Relaxed structures: Mg2ZnO3

One point defect at a time was put into Mg2ZnO3: O vacancy (next to 6 Mg); Zn vacancy; H interstitial. The perfect cell has 24 atoms. Its lattice was held, and the atoms relaxed.

A neutral H interstitial in Mg2ZnO3 (P-3m1), 24-atom cell, spin-polarized, relaxed in r2SCAN (VASP):
25
Lattice="5.9774 0 0 -2.9887 5.1766 0 0 0 7.3019" pbc="T T T"
Zn 0.008 5.133 -0.001
Zn 1.547 2.57 0.083
Zn 4.447 2.57 0.083
Zn 2.997 5.082 0.085
O 1.538 0.797 1.309
O 4.455 0.797 1.309
O 0.008 3.446 1.307
O 2.997 3.406 1.264
Mg 0.008 1.68 2.434
Mg 2.997 1.682 2.454
Mg -1.488 4.267 2.454
Mg 1.504 4.267 2.454
O 1.528 2.558 3.608
O 4.466 2.558 3.608
O 2.997 5.101 3.609
O 0.008 5.131 3.659
Mg 1.544 0.793 4.796
Mg 4.45 0.793 4.796
Mg 0.008 3.455 4.796
Mg 2.997 3.406 4.857
O 0.008 1.681 5.59
O 2.997 1.684 6.044
O -1.49 4.267 6.045
O 1.506 4.267 6.045
H 0.008 1.679 6.636

A neutral H interstitial in Mg2ZnO3 (P-3m1), 24-atom cell, spin-polarized, relaxed in PBEsol (VASP) (doubtful):
25
Lattice="5.9931 0 0 -2.9966 5.1902 0 0 0 7.3079" pbc="T T T"
Zn 1.588 2.597 0.079
Zn 4.421 2.597 0.079
Zn 3.005 5.05 0.079
O 1.527 0.808 1.273
O 4.482 0.808 1.273
O 0.008 3.438 1.272
O 3.005 3.415 1.299
Mg 0.008 1.685 2.423
Mg 3.005 1.682 2.453
Mg -1.487 4.281 2.453
Mg 1.504 4.281 2.453
O 1.522 2.559 3.617
O 4.488 2.559 3.617
O 3.005 5.127 3.617
O 0.008 5.145 3.653
Mg 1.545 0.798 4.81
Mg 4.464 0.798 4.81
Mg 0.008 3.46 4.81
Mg 3.005 3.415 4.853
O 0.008 1.686 5.667
O 3.005 1.691 6.044
O -1.496 4.277 6.045
O 1.512 4.277 6.045
H 0.008 1.683 6.679
Zn 0.008 5.145 7.298
